Relaxed structures: GaAl5P4As2

In GaAl5P4As2, every As atom was replaced by N or Sb. Each began in the structure of GaAl5P4As2, and the atoms and the lattice relaxed within its symmetry.

GaAl5P4N2 (Cm), relaxed in PBEsol (Quantum ESPRESSO):
{"group": "Cm", "cell": {"a": 13.387, "b": 3.609, "c": 8.56, "beta": 106.0}, "sites": [["Al", "2a", 0.0514, 0.5, 0.0611], ["Al", "2a", 0.0964, 0.5, 0.7058], ["Al", "2a", 0.1974, 0, 0.4763], ["Al", "2a", 0.2802, 0, 0.0662], ["Al", "2a", 0.4594, 0.5, 0.409], ["Ga", "2a", 0.4105, 0.5, 0.7841], ["N", "2a", 0.0868, 0, 0.584], ["N", "2a", 0.4963, 0, 0.831], ["P", "2a", 0.1474, 0, 0.1852], ["P", "2a", 0.2667, 0.5, 0.8927], ["P", "2a", 0.3132, 0.5, 0.5157], ["P", "2a", 0.4442, 0, 0.2389]]}

GaAl5P4N2 (Cm), relaxed in LDA (CP2K):
{"group": "Cm", "cell": {"a": 13.299, "b": 3.583, "c": 8.497, "beta": 106.05}, "sites": [["Al", "2a", 0.0511, 0.5, 0.0616], ["Al", "2a", 0.0965, 0.5, 0.7061], ["Al", "2a", 0.1977, 0, 0.4759], ["Al", "2a", 0.28, 0, 0.066], ["Al", "2a", 0.4597, 0.5, 0.4088], ["Ga", "2a", 0.4104, 0.5, 0.7845], ["N", "2a", 0.0869, 0, 0.5834], ["N", "2a", 0.4965, 0, 0.8315], ["P", "2a", 0.1473, 0, 0.1846], ["P", "2a", 0.2667, 0.5, 0.8932], ["P", "2a", 0.3134, 0.5, 0.5156], ["P", "2a", 0.4438, 0, 0.2387]]}

GaAl5P4Sb2 (Cm), relaxed in r2SCAN (VASP):
{"group": "Cm", "cell": {"a": 14.964, "b": 4.018, "c": 9.592, "beta": 105.79}, "sites": [["Al", "2a", 0.0586, 0.5, 0.1345], ["Al", "2a", 0.121, 0.5, 0.7372], ["Al", "2a", 0.2331, 0, 0.429], ["Al", "2a", 0.2782, 0, 0.0549], ["Al", "2a", 0.436, 0.5, 0.3802], ["Ga", "2a", 0.3733, 0.5, 0.7666], ["P", "2a", 0.1549, 0, 0.1786], ["P", "2a", 0.2652, 0.5, 0.9118], ["P", "2a", 0.319, 0.5, 0.5056], ["P", "2a", 0.4265, 0, 0.2365], ["Sb", "2a", 0.1023, 0, 0.5626], ["Sb", "2a", 0.4819, 0, 0.8525]]}

GaAl5P4Sb2 (Cm), relaxed in PBEsol (Quantum ESPRESSO):
{"group": "Cm", "cell": {"a": 14.915, "b": 4.01, "c": 9.554, "beta": 105.76}, "sites": [["Al", "2a", 0.0585, 0.5, 0.1352], ["Al", "2a", 0.1206, 0.5, 0.7371], ["Al", "2a", 0.2334, 0, 0.4281], ["Al", "2a", 0.2783, 0, 0.0544], ["Al", "2a", 0.4363, 0.5, 0.381], ["Ga", "2a", 0.373, 0.5, 0.7665], ["P", "2a", 0.1546, 0, 0.1773], ["P", "2a", 0.2654, 0.5, 0.9118], ["P", "2a", 0.319, 0.5, 0.5062], ["P", "2a", 0.4262, 0, 0.2372], ["Sb", "2a", 0.1029, 0, 0.5623], ["Sb", "2a", 0.4817, 0, 0.8529]]}

GaAl5P4Sb2 (Cm), relaxed in LDA (CP2K):
{"group": "Cm", "cell": {"a": 14.816, "b": 3.982, "c": 9.491, "beta": 105.84}, "sites": [["Al", "2a", 0.0585, 0.5, 0.1342], ["Al", "2a", 0.1203, 0.5, 0.7364], ["Al", "2a", 0.2329, 0, 0.4291], ["Al", "2a", 0.2784, 0, 0.0545], ["Al", "2a", 0.4364, 0.5, 0.3812], ["Ga", "2a", 0.3734, 0.5, 0.7669], ["P", "2a", 0.1548, 0, 0.1778], ["P", "2a", 0.2652, 0.5, 0.9113], ["P", "2a", 0.319, 0.5, 0.5062], ["P", "2a", 0.4265, 0, 0.237], ["Sb", "2a", 0.1026, 0, 0.5628], ["Sb", "2a", 0.4819, 0, 0.8526]]}

GaAl5P4Sb2 (Cm), held on the lattice of GaAl5P4As2, relaxed in r2SCAN (VASP):
{"group": "Cm", "cell": {"a": 14.521, "b": 3.908, "c": 9.328, "beta": 105.78}, "sites": [["Al", "2a", 0.0584, 0.5, 0.1362], ["Al", "2a", 0.1209, 0.5, 0.7385], ["Al", "2a", 0.234, 0, 0.4264], ["Al", "2a", 0.2782, 0, 0.055], ["Al", "2a", 0.4366, 0.5, 0.3808], ["Ga", "2a", 0.3716, 0.5, 0.7652], ["P", "2a", 0.154, 0, 0.1758], ["P", "2a", 0.2659, 0.5, 0.9136], ["P", "2a", 0.3192, 0.5, 0.5058], ["P", "2a", 0.4263, 0, 0.2374], ["Sb", "2a", 0.1036, 0, 0.5621], ["Sb", "2a", 0.4813, 0, 0.8533]]}

GaAl5P4Sb2 (Cm), held on the lattice of GaAl5P4As2, relaxed in PBEsol (Quantum ESPRESSO):
{"group": "Cm", "cell": {"a": 14.504, "b": 3.906, "c": 9.316, "beta": 105.75}, "sites": [["Al", "2a", 0.0581, 0.5, 0.1371], ["Al", "2a", 0.1203, 0.5, 0.7381], ["Al", "2a", 0.2346, 0, 0.4247], ["Al", "2a", 0.2783, 0, 0.0544], ["Al", "2a", 0.4373, 0.5, 0.3822], ["Ga", "2a", 0.3713, 0.5, 0.7652], ["P", "2a", 0.1535, 0, 0.1741], ["P", "2a", 0.2658, 0.5, 0.9133], ["P", "2a", 0.3193, 0.5, 0.5065], ["P", "2a", 0.4259, 0, 0.2383], ["Sb", "2a", 0.1047, 0, 0.5618], ["Sb", "2a", 0.481, 0, 0.8541]]}

GaAl5P4Sb2 (Cm), held on the lattice of GaAl5P4As2, relaxed in LDA (CP2K):
{"group": "Cm", "cell": {"a": 14.407, "b": 3.877, "c": 9.251, "beta": 105.81}, "sites": [["Al", "2a", 0.0582, 0.5, 0.1361], ["Al", "2a", 0.1201, 0.5, 0.7374], ["Al", "2a", 0.2339, 0, 0.4262], ["Al", "2a", 0.2783, 0, 0.0545], ["Al", "2a", 0.4371, 0.5, 0.3819], ["Ga", "2a", 0.372, 0.5, 0.7659], ["P", "2a", 0.1539, 0, 0.175], ["P", "2a", 0.2655, 0.5, 0.9128], ["P", "2a", 0.3192, 0.5, 0.5065], ["P", "2a", 0.4262, 0, 0.2378], ["Sb", "2a", 0.1039, 0, 0.5622], ["Sb", "2a", 0.4816, 0, 0.8539]]}
